Relaxed structures: CdZn3S2Se2

The amount of P in CdZn3S2Se2 was varied, by putting it in place of one Se atom (next to 1 Cd and 3 Zn) in cells of 32 and 16 atoms. In each cell the atoms and the lattice relaxed.

P substituting for Se (next to 1 Cd and 3 Zn) in CdZn3S2Se2 (P3m1), 12.5% P, spin-polarized, relaxed in PBE (VASP):
{"group": "P3m1", "cell": {"a": 8.009, "c": 13.295}, "sites": [["Cd", "1a", 0, 0, 0.4943], ["Cd", "3d", 0.0025, 0.5012, 0.5076], ["P", "1a", 0, 0, 0.306], ["S", "1a", 0, 0, 0.8128], ["S", "1c", "2/3", "1/3", 0.5815], ["S", "3d", 0.0002, 0.5001, 0.8126], ["S", "3d", 0.1643, 0.3287, 0.5817], ["Se", "1b", "1/3", "2/3", 0.056], ["Se", "3d", 0.334, 0.167, 0.0556], ["Se", "3d", 0.5012, 0.0024, 0.3061], ["Zn", "1a", 0, 0, 0.9888], ["Zn", "1b", "1/3", "2/3", 0.2432], ["Zn", "1c", "2/3", "1/3", 0.7582], ["Zn", "3d", 0.0006, 0.5003, 0.989], ["Zn", "3d", 0.1664, 0.3329, 0.758], ["Zn", "3d", 0.3165, 0.1582, 0.2425]]}

P substituting for Se (next to 1 Cd and 3 Zn) in CdZn3S2Se2 (P3m1), 25% P, relaxed in PBE (VASP):
16
Lattice="1.9939 -3.4536 0 -3.9878 0 0 0 0 -26.5891" pbc="T T T"
Zn 0 0 -26.486
S 0 0 -24.126
Zn -1.994 -1.151 -23.41
S -1.994 -1.151 -21.051
Cd 0 0 -20.036
Se 0 0 -17.369
Zn 0 -2.302 -16.484
Se 0 -2.302 -14.013
Zn 0 0 -13.117
S 0 0 -10.784
Zn -1.994 -1.151 -10.031
S -1.994 -1.151 -7.707
Cd 0 0 -6.601
P 0 0 -4.07
Zn 0 -2.302 -3.298
Se 0 -2.302 -0.778
